Relaxed structures: GeSi11

In GeSi11, every Ge atom was replaced by C or Sn. Each began in the structure of GeSi11, and the atoms and the lattice relaxed within its symmetry.

GeSi11 (C222), relaxed in PBEsol (VASP):
{"group": "C222", "cell": {"a": 2.621, "b": 6.818, "c": 20.529}, "sites": [["Ge", "2c", 0, 0.5, 0.5], ["Si", "2a", 0, 0, 0], ["Si", "4i", 0, 0, 0.3306], ["Si", "4j", 0, 0.5, 0.1651], ["Si", "4k", 0.25, 0.25, 0.2477], ["Si", "4k", 0.25, 0.25, 0.5885], ["Si", "4k", 0.25, 0.25, 0.9174]]}

CSi11 (C222), unstable to distortion according to a learned potential, relaxed in r2SCAN (VASP):
{"group": "C222", "cell": {"a": 2.647, "b": 6.52, "c": 19.786}, "sites": [["C", "2c", 0, 0.5, 0.5], ["Si", "2a", 0, 0, 0], ["Si", "4i", 0, 0, 0.3453], ["Si", "4j", 0, 0.5, 0.173], ["Si", "4k", 0.25, 0.25, 0.2602], ["Si", "4k", 0.25, 0.25, 0.5623], ["Si", "4k", 0.25, 0.25, 0.9133]]}

CSi11 (C222), unstable to distortion according to a learned potential, relaxed in PBEsol (VASP):
{"group": "C222", "cell": {"a": 2.619, "b": 6.476, "c": 19.856}, "sites": [["C", "2c", 0, 0.5, 0.5], ["Si", "2a", 0, 0, 0], ["Si", "4i", 0, 0, 0.3462], ["Si", "4j", 0, 0.5, 0.1735], ["Si", "4k", 0.25, 0.25, 0.2606], ["Si", "4k", 0.25, 0.25, 0.5619], ["Si", "4k", 0.25, 0.25, 0.9132]]}

SnSi11 (C222), unstable to distortion according to a learned potential, relaxed in PBEsol (VASP):
{"group": "C222", "cell": {"a": 2.673, "b": 6.867, "c": 20.966}, "sites": [["Si", "2a", 0, 0, 0], ["Si", "4i", 0, 0, 0.3219], ["Si", "4j", 0, 0.5, 0.1607], ["Si", "4k", 0.25, 0.25, 0.2407], ["Si", "4k", 0.25, 0.25, 0.6017], ["Si", "4k", 0.25, 0.25, 0.9197], ["Sn", "2c", 0, 0.5, 0.5]]}

SnSi11 (C222), held on the lattice of GeSi11, relaxed in r2SCAN (VASP):
{"group": "C222", "cell": {"a": 2.648, "b": 6.826, "c": 20.563}, "sites": [["Si", "2a", 0, 0, 0], ["Si", "4i", 0, 0, 0.323], ["Si", "4j", 0, 0.5, 0.1612], ["Si", "4k", 0.25, 0.25, 0.2415], ["Si", "4k", 0.25, 0.25, 0.6006], ["Si", "4k", 0.25, 0.25, 0.9193], ["Sn", "2c", 0, 0.5, 0.5]]}

SnSi11 (C222), held on the lattice of GeSi11, relaxed in PBEsol (VASP):
{"group": "C222", "cell": {"a": 2.621, "b": 6.818, "c": 20.529}, "sites": [["Si", "2a", 0, 0, 0], ["Si", "4i", 0, 0, 0.3225], ["Si", "4j", 0, 0.5, 0.1611], ["Si", "4k", 0.25, 0.25, 0.2414], ["Si", "4k", 0.25, 0.25, 0.6006], ["Si", "4k", 0.25, 0.25, 0.9195], ["Sn", "2c", 0, 0.5, 0.5]]}
